Relaxed structures: CaO

In CaO, one Ca atom in 16 was replaced by Cd, Sn or Au. All runs used one cell of 32 atoms, in which the atoms and the lattice relaxed.

Cd substituting for Ca in CaO (Fm-3m), 1 in 16, relaxed in r2SCAN (our DFT code):
{"group": "Im-3m", "cell": {"a": 9.575}, "sites": [["Ca", "6b", 0, 0, 0.5], ["Ca", "24h", 0, 0.2493, 0.2493], ["Cd", "2a", 0, 0, 0], ["O", "8c", 0.25, 0.25, 0.25], ["O", "12d", 0, 0.25, 0.5], ["O", "12e", 0, 0, 0.2517]]}

Cd substituting for Ca in CaO (Fm-3m), 1 in 16, relaxed in PBEsol (our DFT code):
{"group": "Im-3m", "cell": {"a": 9.521}, "sites": [["Ca", "6b", 0, 0, 0.5], ["Ca", "24h", 0, 0.2493, 0.2493], ["Cd", "2a", 0, 0, 0], ["O", "8c", 0.25, 0.25, 0.25], ["O", "12d", 0, 0.25, 0.5], ["O", "12e", 0, 0, 0.2524]]}

Cd substituting for Ca in CaO (Fm-3m), 1 in 16, relaxed in TM (VASP):
{"group": "Im-3m", "cell": {"a": 9.607}, "sites": [["Ca", "6b", 0, 0, 0.5], ["Ca", "24h", 0, 0.2494, 0.2494], ["Cd", "2a", 0, 0, 0], ["O", "8c", 0.25, 0.25, 0.25], ["O", "12d", 0, 0.25, 0.5], ["O", "12e", 0, 0, 0.2523]]}

Sn substituting for Ca in CaO (Fm-3m), 1 in 16, relaxed in r2SCAN (our DFT code):
{"group": "Im-3m", "cell": {"a": 9.634}, "sites": [["Ca", "6b", 0, 0, 0.5], ["Ca", "24h", 0, 0.2508, 0.2508], ["O", "8c", 0.25, 0.25, 0.25], ["O", "12d", 0, 0.25, 0.5], ["O", "12e", 0, 0, 0.2587], ["Sn", "2a", 0, 0, 0]]}

Sn substituting for Ca in CaO (Fm-3m), 1 in 16, relaxed in PBEsol (our DFT code):
{"group": "Im-3m", "cell": {"a": 9.579}, "sites": [["Ca", "6b", 0, 0, 0.5], ["Ca", "24h", 0, 0.2508, 0.2508], ["O", "8c", 0.25, 0.25, 0.25], ["O", "12d", 0, 0.25, 0.5], ["O", "12e", 0, 0, 0.2589], ["Sn", "2a", 0, 0, 0]]}

Au substituting for Ca in CaO (Fm-3m), 1 in 16, spin-polarized, relaxed in r2SCAN (our DFT code):
{"group": "Im-3m", "cell": {"a": 9.579}, "sites": [["Au", "2a", 0, 0, 0], ["Ca", "6b", 0, 0, 0.5], ["Ca", "24h", 0, 0.2489, 0.2489], ["O", "8c", 0.25, 0.25, 0.25], ["O", "12d", 0, 0.25, 0.5], ["O", "12e", 0, 0, 0.2571]]}

Au substituting for Ca in CaO (Fm-3m), 1 in 16, spin-polarized, relaxed in PBEsol (our DFT code):
{"group": "Im-3m", "cell": {"a": 9.521}, "sites": [["Au", "2a", 0, 0, 0], ["Ca", "6b", 0, 0, 0.5], ["Ca", "24h", 0, 0.2489, 0.2489], ["O", "8c", 0.25, 0.25, 0.25], ["O", "12d", 0, 0.25, 0.5], ["O", "12e", 0, 0, 0.2573]]}

Au substituting for Ca in CaO (Fm-3m), 1 in 16, spin-polarized, relaxed in TM (VASP):
{"group": "Im-3m", "cell": {"a": 9.608}, "sites": [["Au", "2a", 0, 0, 0], ["Ca", "6b", 0, 0, 0.5], ["Ca", "24h", 0, 0.2491, 0.2491], ["O", "8c", 0.25, 0.25, 0.25], ["O", "12d", 0, 0.25, 0.5], ["O", "12e", 0, 0, 0.2574]]}
